Relaxed structures: SiO2

In SiO2, one O atom in 16 was replaced by N or F. All runs used one cell of 24 atoms, in which the atoms and the lattice relaxed.

N substituting for O in SiO2 (I-42d), 1 in 16, spin-polarized, relaxed in PBE:
24
Lattice="5.0213 -5.0414 -0.0159 -5.0213 -5.0414 -0.0159 0 5.0183 -7.4522" pbc="T T T"
N 0.557 -3.801 -6.546
O -0.426 -1.293 -6.546
O 0.421 1.24 -6.531
O -0.426 3.773 -6.515
Si 0.016 -2.513 -5.562
Si -0.011 2.495 -5.593
O 3.733 -2.972 -4.7
O -3.778 -2.118 -4.672
O -1.247 -2.965 -4.64
O 1.225 -2.003 -4.588
Si -2.524 -2.54 -3.728
Si 2.513 -2.505 -3.731
O -2.959 -3.806 -2.807
O 2.062 -3.773 -2.817
O -2.112 -1.269 -2.804
O 3.029 -1.269 -2.804
Si -2.508 -5.074 -1.894
Si 2.498 -5.039 -1.897
O -3.797 -5.576 -1.037
O 1.244 -5.461 -0.953
O 3.775 -4.615 -0.985
O -1.289 -4.608 -0.924
Si -0.011 -5.033 -0.016
Si 0.016 -0.025 -0.047

F substituting for O in SiO2 (I-42d), 1 in 16, relaxed in PBE:
24
Lattice="5.0418 -5.1106 -0.072 -5.0418 -5.1106 -0.072 0 5.0084 -7.4365" pbc="T T T"
Si -0.022 -0.064 -7.495
F 0.448 -3.922 -6.624
O 0.402 1.188 -6.552
O -0.467 3.692 -6.562
O -0.467 -1.315 -6.542
Si -0.022 2.441 -5.609
Si 0.031 -2.473 -5.518
O -3.794 -2.234 -4.767
O 3.758 -3.071 -4.735
O -1.221 -2.978 -4.62
O 1.297 -1.99 -4.608
Si -2.569 -2.608 -3.767
Si 2.573 -2.554 -3.746
O -2.968 -3.921 -2.887
O 2.074 -3.822 -2.852
O -2.253 -1.316 -2.834
O 3.129 -1.316 -2.834
Si -2.469 -5.189 -1.994
Si 2.473 -5.134 -1.972
O 3.821 -4.765 -1.12
O 1.297 -0.642 -1.059
O 1.248 -5.509 -0.973
O -1.284 -4.671 -1.005
Si 0.031 -0.159 -0.149
